Relaxed structures: Hf4Ti3N7

A uniaxial stress strained Hf4Ti3N7 along [0001]. Positive strain is tensile. Indices refer to the conventional cell of the ordered crystal (R-3m). On the cubic axes of the simpler crystal in which Ti and Hf aren't told apart, [0001] is of the type <111>. The atoms and the rest of the lattice relaxed, so that the only stress is the imposed one.

Hf4Ti3N7 (R-3m), +1.5% uniaxial strain along [0001], relaxed in r2SCAN:
{"group": "R-3m", "cell": {"a": 3.116, "c": 53.972}, "sites": [["Hf", "6c", 0, 0, 0.2864], ["Hf", "6c", 0, 0, 0.4307], ["N", "3b", 0, 0, 0.5], ["N", "6c", 0, 0, 0.0722], ["N", "6c", 0, 0, 0.2118], ["N", "6c", 0, 0, 0.3561], ["Ti", "3a", 0, 0, 0], ["Ti", "6c", 0, 0, 0.1448]]}

Hf4Ti3N7 (R-3m), +1.5% uniaxial strain along [0001], relaxed in PBEsol:
{"group": "R-3m", "cell": {"a": 3.095, "c": 53.678}, "sites": [["Hf", "6c", 0, 0, 0.2864], ["Hf", "6c", 0, 0, 0.4307], ["N", "3b", 0, 0, 0.5], ["N", "6c", 0, 0, 0.0722], ["N", "6c", 0, 0, 0.2114], ["N", "6c", 0, 0, 0.3559], ["Ti", "3a", 0, 0, 0], ["Ti", "6c", 0, 0, 0.1447]]}

Hf4Ti3N7 (R-3m), +3% uniaxial strain along [0001], relaxed in r2SCAN:
{"group": "R-3m", "cell": {"a": 3.104, "c": 54.769}, "sites": [["Hf", "6c", 0, 0, 0.2864], ["Hf", "6c", 0, 0, 0.4306], ["N", "3b", 0, 0, 0.5], ["N", "6c", 0, 0, 0.0722], ["N", "6c", 0, 0, 0.2117], ["N", "6c", 0, 0, 0.3561], ["Ti", "3a", 0, 0, 0], ["Ti", "6c", 0, 0, 0.1447]]}

Hf4Ti3N7 (R-3m), +3% uniaxial strain along [0001], relaxed in PBEsol:
{"group": "R-3m", "cell": {"a": 3.082, "c": 54.471}, "sites": [["Hf", "6c", 0, 0, 0.2863], ["Hf", "6c", 0, 0, 0.4307], ["N", "3b", 0, 0, 0.5], ["N", "6c", 0, 0, 0.0722], ["N", "6c", 0, 0, 0.2114], ["N", "6c", 0, 0, 0.3558], ["Ti", "3a", 0, 0, 0], ["Ti", "6c", 0, 0, 0.1447]]}

Hf4Ti3N7 (R-3m), +4.5% uniaxial strain along [0001], relaxed in r2SCAN:
{"group": "R-3m", "cell": {"a": 3.092, "c": 55.567}, "sites": [["Hf", "6c", 0, 0, 0.2863], ["Hf", "6c", 0, 0, 0.4306], ["N", "3b", 0, 0, 0.5], ["N", "6c", 0, 0, 0.0722], ["N", "6c", 0, 0, 0.2117], ["N", "6c", 0, 0, 0.3561], ["Ti", "3a", 0, 0, 0], ["Ti", "6c", 0, 0, 0.1447]]}

Hf4Ti3N7 (R-3m), +4.5% uniaxial strain along [0001], relaxed in PBEsol:
{"group": "R-3m", "cell": {"a": 3.07, "c": 55.265}, "sites": [["Hf", "6c", 0, 0, 0.2862], ["Hf", "6c", 0, 0, 0.4307], ["N", "3b", 0, 0, 0.5], ["N", "6c", 0, 0, 0.0722], ["N", "6c", 0, 0, 0.2114], ["N", "6c", 0, 0, 0.3558], ["Ti", "3a", 0, 0, 0], ["Ti", "6c", 0, 0, 0.1446]]}

Hf4Ti3N7 (R-3m), +4.5% uniaxial strain along [0001], other dimensions held, relaxed in r2SCAN:
{"group": "R-3m", "cell": {"a": 3.129, "c": 55.567}, "sites": [["Hf", "6c", 0, 0, 0.2863], ["Hf", "6c", 0, 0, 0.4306], ["N", "3b", 0, 0, 0.5], ["N", "6c", 0, 0, 0.0722], ["N", "6c", 0, 0, 0.212], ["N", "6c", 0, 0, 0.3563], ["Ti", "3a", 0, 0, 0], ["Ti", "6c", 0, 0, 0.1447]]}

Hf4Ti3N7 (R-3m), +4.5% uniaxial strain along [0001], other dimensions held, relaxed in PBEsol:
{"group": "R-3m", "cell": {"a": 3.109, "c": 55.265}, "sites": [["Hf", "6c", 0, 0, 0.2863], ["Hf", "6c", 0, 0, 0.4306], ["N", "3b", 0, 0, 0.5], ["N", "6c", 0, 0, 0.0722], ["N", "6c", 0, 0, 0.2116], ["N", "6c", 0, 0, 0.356], ["Ti", "3a", 0, 0, 0], ["Ti", "6c", 0, 0, 0.1447]]}
